Relaxed structures: TaW2MoS8

A uniaxial stress strained TaW2MoS8 along [100]. Positive strain is tensile. Indices refer to the conventional cell of the ordered crystal (Pmm2). The atoms and the rest of the lattice relaxed, so that the only stress is the imposed one.

TaW2MoS8 (Pmm2), +0.8% uniaxial strain along [100], relaxed in PBE+D3(BJ) (GPAW):
{"group": "Pmm2", "cell": {"a": 3.218, "b": 11.973, "c": 5.525}, "sites": [["Mo", "1b", 0, 0.5, 0.1675], ["S", "2g", 0, 0.1304, 0.1717], ["S", "2g", 0, 0.3706, 0.8324], ["S", "2h", 0.5, 0.1326, 0.6635], ["S", "2h", 0.5, 0.3705, 0.333], ["Ta", "1a", 0, 0, 0.8304], ["W", "1c", 0.5, 0, 0.3354], ["W", "1d", 0.5, 0.5, 0.6655]]}

TaW2MoS8 (Pmm2), +1.6% uniaxial strain along [100], relaxed in PBE+D3(BJ) (GPAW):
{"group": "Pmm2", "cell": {"a": 3.243, "b": 11.963, "c": 5.515}, "sites": [["Mo", "1b", 0, 0.5, 0.1673], ["S", "2g", 0, 0.1302, 0.1726], ["S", "2g", 0, 0.3708, 0.8315], ["S", "2h", 0.5, 0.1323, 0.6643], ["S", "2h", 0.5, 0.3706, 0.3322], ["Ta", "1a", 0, 0, 0.8305], ["W", "1c", 0.5, 0, 0.3356], ["W", "1d", 0.5, 0.5, 0.6653]]}

TaW2MoS8 (Pmm2), +2.4% uniaxial strain along [100], relaxed in PBE+D3(BJ) (GPAW):
{"group": "Pmm2", "cell": {"a": 3.269, "b": 11.953, "c": 5.504}, "sites": [["Mo", "1b", 0, 0.5, 0.1663], ["S", "2g", 0, 0.13, 0.1742], ["S", "2g", 0, 0.3709, 0.8299], ["S", "2h", 0.5, 0.1321, 0.6659], ["S", "2h", 0.5, 0.3708, 0.3307], ["Ta", "1a", 0, 0, 0.8314], ["W", "1c", 0.5, 0, 0.3365], ["W", "1d", 0.5, 0.5, 0.6644]]}

TaW2MoS8 (Pmm2), +2.4% uniaxial strain along [100], other dimensions held, relaxed in PBE+D3(BJ) (GPAW):
{"group": "Pmm2", "cell": {"a": 3.269, "b": 11.984, "c": 5.534}, "sites": [["Mo", "1b", 0, 0.5, 0.1666], ["S", "2g", 0, 0.1294, 0.1736], ["S", "2g", 0, 0.3715, 0.8305], ["S", "2h", 0.5, 0.1316, 0.6652], ["S", "2h", 0.5, 0.3713, 0.3314], ["Ta", "1a", 0, 0, 0.8311], ["W", "1c", 0.5, 0, 0.3363], ["W", "1d", 0.5, 0.5, 0.6646]]}
